ZnGa2ZrN4 (I-4)

This crystal was derived from ZnAl2SnN4 (I-4; itself made from InAlN2 by substitution) by replacing Al by Sc, then replacing Sn by Zr, then replacing Sc by Ga.

How was it computed?
HSE06: hybrid DFT (our DFT code), gave the structure
r2SCAN: meta-GGA DFT (our DFT code), relaxed for itself
PBEsol+U: plane-wave DFT (Quantum ESPRESSO; U = 6.5 eV on Zn 3d with atomic projectors), at the HSE06 geometry

Computing times, on virtual CPUs of a shared AMD EPYC server
Method | k-points | One run
HSE06 (our DFT code) | 7×7×7 | 54 s on 4 CPUs
r2SCAN (our DFT code) | 7×7×7 | 56 s on 1 CPU
PBEsol+U (Quantum ESPRESSO) | 7×7×7 | not given
r2SCAN+D3(BJ) (our DFT code) | 7×7×7 | 27 s on 1 CPU
mTASK (VASP) | 7×7×7 | not given
PBEsol0 (our DFT code) | 3×3×3 | 28 s on 1 CPU
G0W0@HSE06 (VASP) | 3×3×3 | not given
evGW@r2SCAN (VASP) | 3×3×3 | not given
RPA@r2SCAN (VASP) | n/a | not given
One run is the wall time to compute the 8-atom cell from scratch, at fixed geometry with those k-points, plus any analysis of its bands, orbitals and charges, which differs between methods. Semilocal runs correct the energies, forces and stresses of PBEsol0 (our DFT code) for a coarse k-mesh, and a single run's time leaves them out. The RPA's time for a cell covers about twenty starts of its program, on the primitive cell and several k-meshes, which count as one run.

Where are the atoms?
data_ZnGa2ZrN4
_symmetry_space_group_name_H-M 'I-4'
_symmetry_Int_Tables_number 82
_cell_length_a 4.686
_cell_length_b 4.686
_cell_length_c 9.103
_cell_angle_alpha 90
_cell_angle_beta 90
_cell_angle_gamma 90
loop_
_atom_site_label
_atom_site_fract_x
_atom_site_fract_y
_atom_site_fract_z
N1 0.2298 0.2494 0.125
Ga1 0 0.5 0.25
Ga2 0 0 0
Zn1 0 0 0.5
Zr1 0.5 0 0.25

Zr has 4 N at 2.06 Å; Zn has 4 N at 2.07 Å; Ga has 4 N at 1.95 to 1.96 Å.

What is known of its stability?
At 0 K, HSE06 finds no imaginary vibration at the zone centre. The RPA's numerical error is about 5 meV per atom in a crystal with a clear gap and 15 in one without, or at times three times that, so it doesn't resolve smaller differences. In RPA@r2SCAN (VASP), at the HSE06 geometry, this crystal's formation energy from the elements is −0.719 eV/atom.

What does the calculation predict?
Band gap (eV): HSE06 gives 3.67, r2SCAN gives 2.86, PBEsol+U gives 2.45
Formation energy (eV/atom): HSE06 gives −0.693, r2SCAN gives −0.798
Volume per atom (Å³): HSE06 gives 12.49, r2SCAN gives 12.47
Harmonic-mean electron mass (m_e): r2SCAN gives 0.400
Highest TO phonon at Γ (cm⁻¹): HSE06 gives 716, r2SCAN gives 702

In HSE06 the gap is indirect. evGW@r2SCAN tends to overestimate gaps. The self-consistent evGW@r2SCAN in the program VASP gives a band gap of 3.94 eV.